ZnAu2PbSn2 (R3m)

ZnAu2PbSn2 was modelled from MgAu2PbSn2 (R3m; itself made from MgAuSn by substitution) by replacing Mg by Zn.

How was it computed?
We optimised the atoms and lattice with plane-wave PBEsol, keeping the symmetry. For comparison we relaxed it with the machine-learned potential MACE-MPA-0 and r2SCAN.

Computing times, on virtual CPUs of a shared Intel Xeon (Granite Rapids) server
Method | k-points | One run
PBEsol | 9×9×9 | 3.2 min on 1 CPU
r2SCAN | 9×9×9 | 1.9 min on 1 CPU
MACE-MPA-0 | n/a | under 1 s on 1 CPU
One run is the wall time to compute the 6-atom cell from scratch, at fixed geometry with those k-points, plus any analysis of its bands, orbitals and charges, which differs between methods.

The density of states is a broadened average over interpolated bands, and can be 20% or more from the value at the Fermi level itself.

Where are the atoms?
The crystal is trigonal (R3m). Its primitive cell in extended XYZ format, in Å:
6
Lattice="-4.5239 0 0 2.262 -3.9178 0 0 -2.6119 8.0221" pbc="T T T"
Zn 0 -5.224 4.012
Sn -2.262 -3.918 5.811
Sn 0 -2.612 2.174
Au 0 -2.612 4.862
Au -2.262 -1.306 1.287
Pb 0 -2.612 7.926

What is known of its stability?
At 0 K, MACE-MPA-0 finds a vibration that is very soft or unstable.

What does the calculation predict?
Property | Method and value
Formation energy (eV/atom) | PBEsol gives −0.123, MACE-MPA-0 gives −0.122, r2SCAN gives −0.095
Volume per atom (Å³) | PBEsol gives 23.70, MACE-MPA-0 gives 25.17, r2SCAN gives 24.27
Bulk modulus (GPa) | MACE-MPA-0 gives 50
Density of states at E_F (states/eV per atom) | PBEsol gives 0.38, r2SCAN gives 0.37

It has no band gap in PBEsol, and the states at the Fermi level are mainly Sn p and Pb p.